Relaxed structures: HfFeAl5

Hydrostatic pressure was applied to HfFeAl5. The atoms and the lattice relaxed at each pressure.

HfFeAl5 (P4/mmm), relaxed in BEEF-vdW (VASP):
{"group": "P4/mmm", "cell": {"a": 4.106, "c": 6.705}, "sites": [["Al", "1c", 0.5, 0.5, 0], ["Al", "4i", 0, 0.5, 0.3067], ["Fe", "1b", 0, 0, 0.5], ["Hf", "1a", 0, 0, 0]]}

HfFeAl5 (P4/mmm), at 2.5 GPa, relaxed in r2SCAN (VASP):
{"group": "P4/mmm", "cell": {"a": 4.053, "c": 6.613}, "sites": [["Al", "1c", 0.5, 0.5, 0], ["Al", "4i", 0, 0.5, 0.3076], ["Fe", "1b", 0, 0, 0.5], ["Hf", "1a", 0, 0, 0]]}

HfFeAl5 (P4/mmm), at 2.5 GPa, relaxed in PBEsol (VASP):
{"group": "P4/mmm", "cell": {"a": 4.042, "c": 6.624}, "sites": [["Al", "1c", 0.5, 0.5, 0], ["Al", "4i", 0, 0.5, 0.3069], ["Fe", "1b", 0, 0, 0.5], ["Hf", "1a", 0, 0, 0]]}

HfFeAl5 (P4/mmm), at 2.5 GPa, relaxed in BEEF-vdW (VASP):
{"group": "P4/mmm", "cell": {"a": 4.075, "c": 6.667}, "sites": [["Al", "1c", 0.5, 0.5, 0], ["Al", "4i", 0, 0.5, 0.3064], ["Fe", "1b", 0, 0, 0.5], ["Hf", "1a", 0, 0, 0]]}

HfFeAl5 (P4/mmm), at 5 GPa, relaxed in r2SCAN (VASP):
{"group": "P4/mmm", "cell": {"a": 4.028, "c": 6.576}, "sites": [["Al", "1c", 0.5, 0.5, 0], ["Al", "4i", 0, 0.5, 0.3072], ["Fe", "1b", 0, 0, 0.5], ["Hf", "1a", 0, 0, 0]]}

HfFeAl5 (P4/mmm), at 5 GPa, relaxed in PBEsol (VASP):
{"group": "P4/mmm", "cell": {"a": 4.016, "c": 6.586}, "sites": [["Al", "1c", 0.5, 0.5, 0], ["Al", "4i", 0, 0.5, 0.3065], ["Fe", "1b", 0, 0, 0.5], ["Hf", "1a", 0, 0, 0]]}

HfFeAl5 (P4/mmm), at 5 GPa, relaxed in BEEF-vdW (VASP):
{"group": "P4/mmm", "cell": {"a": 4.048, "c": 6.627}, "sites": [["Al", "1c", 0.5, 0.5, 0], ["Al", "4i", 0, 0.5, 0.3061], ["Fe", "1b", 0, 0, 0.5], ["Hf", "1a", 0, 0, 0]]}

HfFeAl5 (P4/mmm), at 10 GPa, relaxed in r2SCAN (VASP):
{"group": "P4/mmm", "cell": {"a": 3.983, "c": 6.509}, "sites": [["Al", "1c", 0.5, 0.5, 0], ["Al", "4i", 0, 0.5, 0.3065], ["Fe", "1b", 0, 0, 0.5], ["Hf", "1a", 0, 0, 0]]}

HfFeAl5 (P4/mmm), at 10 GPa, relaxed in PBEsol (VASP):
{"group": "P4/mmm", "cell": {"a": 3.972, "c": 6.516}, "sites": [["Al", "1c", 0.5, 0.5, 0], ["Al", "4i", 0, 0.5, 0.3057], ["Fe", "1b", 0, 0, 0.5], ["Hf", "1a", 0, 0, 0]]}

HfFeAl5 (P4/mmm), at 10 GPa, relaxed in BEEF-vdW (VASP):
{"group": "P4/mmm", "cell": {"a": 4.0, "c": 6.557}, "sites": [["Al", "1c", 0.5, 0.5, 0], ["Al", "4i", 0, 0.5, 0.3054], ["Fe", "1b", 0, 0, 0.5], ["Hf", "1a", 0, 0, 0]]}
